Relaxed structures: In7GaP7Sb

One point defect at a time was put into In7GaP7Sb: In-on-P antisite (site 1 of 7); P interstitial. The perfect cell has 32 atoms. Its lattice was held, and the atoms relaxed.

A neutral In-on-P antisite (site 1 of 7) in In7GaP7Sb (Cm), 32-atom cell, relaxed in r2SCAN:
32
Lattice="0 -8.3787 0 -0.6451 4.1893 7.239 -13.7651 -2.0947 0.0092" pbc="T T T"
In -0.291 -8.379 0.035
P -11.288 -6.286 0.188
In -11.377 -2.096 0.165
Ga -3.454 -6.249 0.937
Ga -3.478 -2.128 0.921
P -1.125 -6.244 1.166
P -1.142 -2.135 1.155
In -6.776 -8.367 1.647
In -6.859 -4.195 1.632
P -4.354 -4.19 1.923
P -4.255 0.004 1.933
In -10.749 -6.284 2.68
Sb -7.997 -6.295 2.943
In -10.727 -2.095 2.861
Sb -7.964 -2.079 2.955
In -0.434 -6.269 3.638
In -0.451 -2.111 3.636
P -11.658 -4.218 3.888
P -11.655 0.027 3.88
In -3.901 -4.205 4.497
In -3.846 0.016 4.529
P -1.398 -4.197 4.753
P -1.318 0.006 4.757
In -7.097 -2.092 5.556
In -7.251 2.093 5.576
P -4.607 -2.093 5.816
P -4.721 2.092 5.812
In -10.761 -4.108 6.312
In -10.779 -0.088 6.299
P -8.228 -4.137 6.509
P -8.254 -0.052 6.486
In -0.749 0 7.237

A neutral In-on-P antisite (site 1 of 7) in In7GaP7Sb (Cm), 32-atom cell, relaxed in PBEsol:
32
Lattice="0 -8.3398 0 -0.6417 4.1699 7.207 -13.6949 -2.085 0.0091" pbc="T T T"
In -0.298 -8.342 0.02
In -0.105 -4.171 0
P -11.233 -6.258 0.196
In -11.329 -2.085 0.154
Ga -3.437 -6.219 0.939
Ga -3.461 -2.12 0.922
P -1.111 -6.219 1.161
P -1.13 -2.123 1.151
In -6.73 -8.33 1.634
In -6.83 -4.173 1.614
P -4.34 -4.172 1.911
P -4.223 0.003 1.927
In -10.707 -6.253 2.678
In -10.682 -2.085 2.831
Sb -7.963 -6.268 2.936
Sb -7.931 -2.067 2.953
In -0.429 -6.239 3.622
In -0.446 -2.101 3.621
P -11.597 -4.194 3.884
P -11.595 0.025 3.871
In -3.891 -4.19 4.465
In -3.826 0.017 4.508
P -1.401 -4.178 4.723
P -1.309 0.007 4.736
In -7.037 -2.08 5.534
In -7.208 2.085 5.558
P -4.56 -2.086 5.791
P -4.692 2.082 5.787
In -10.705 -4.085 6.296
In -10.731 -0.092 6.277
P -8.217 -0.055 6.447
P -8.182 -4.112 6.477

A neutral P interstitial in In7GaP7Sb (Cm), 32-atom cell, relaxed in r2SCAN:
33
Lattice="0 -8.3787 0 -0.6451 4.1893 7.239 -13.7651 -2.0947 0.0092" pbc="T T T"
In -0.103 -4.147 0.054
In -0.027 0.055 0.099
P -11.315 -6.244 0.256
P -11.261 -2.065 0.267
Ga -3.429 -6.297 0.919
P -4.682 -4.37 1.096
Ga -3.351 -1.788 1.112
P -1.09 -6.233 1.17
P -1.013 -2.036 1.214
In -7.206 -4.409 1.338
In -6.78 -0.025 1.724
P -4.267 0.213 2.077
P -4.581 -3.056 2.74
In -10.807 -6.262 2.762
In -10.69 -2.073 2.755
Sb -7.922 -2.232 2.864
Sb -8.038 -6.357 3.036
In -0.418 -2.069 3.71
In -0.477 2.088 3.651
P -11.728 -0.004 3.827
P -11.642 -4.147 3.925
In -3.905 0.02 4.7
In -3.743 -4.196 4.812
P -1.37 0.017 4.828
P -1.236 -4.189 4.865
In -7.251 -2.159 5.526
In -7.269 2.162 5.68
P -4.733 -2.115 5.895
P -4.725 2.127 6.012
P -8.522 -0.022 6.206
In -11.071 0.03 6.287
In -10.947 -4.154 6.401
P -8.372 -4.147 6.628

A neutral P interstitial in In7GaP7Sb (Cm), 32-atom cell, relaxed in PBEsol:
33
Lattice="0 -8.3398 0 -0.6417 4.1699 7.207 -13.6949 -2.085 0.0091" pbc="T T T"
In -0.099 -4.133 0.059
In -0.036 0.048 0.097
P -11.252 -6.216 0.263
P -11.207 -2.057 0.276
Ga -3.419 -6.242 0.936
P -4.635 -4.278 1.04
Ga -3.331 -1.785 1.13
P -1.082 -6.209 1.165
In -7.15 -4.436 1.245
P -1.001 -2.034 1.219
In -6.749 -0.025 1.742
P -4.248 0.221 2.085
In -10.754 -6.231 2.759
P -4.631 -3.002 2.751
Sb -7.844 -2.28 2.83
In -10.61 -2.072 2.751
Sb -7.992 -6.304 3.038
In -0.472 2.073 3.633
In -0.418 -2.062 3.704
P -11.662 -0.012 3.808
P -11.583 -4.126 3.916
In -3.892 0.016 4.684
In -3.742 -4.188 4.771
P -1.241 -4.177 4.839
P -1.366 0.017 4.812
In -7.202 -2.164 5.492
In -7.218 2.171 5.677
P -4.704 -2.103 5.876
P -4.694 2.11 6.005
P -8.487 -0.021 6.093
In -11.026 0.032 6.262
In -10.897 -4.139 6.379
P -8.337 -4.119 6.622
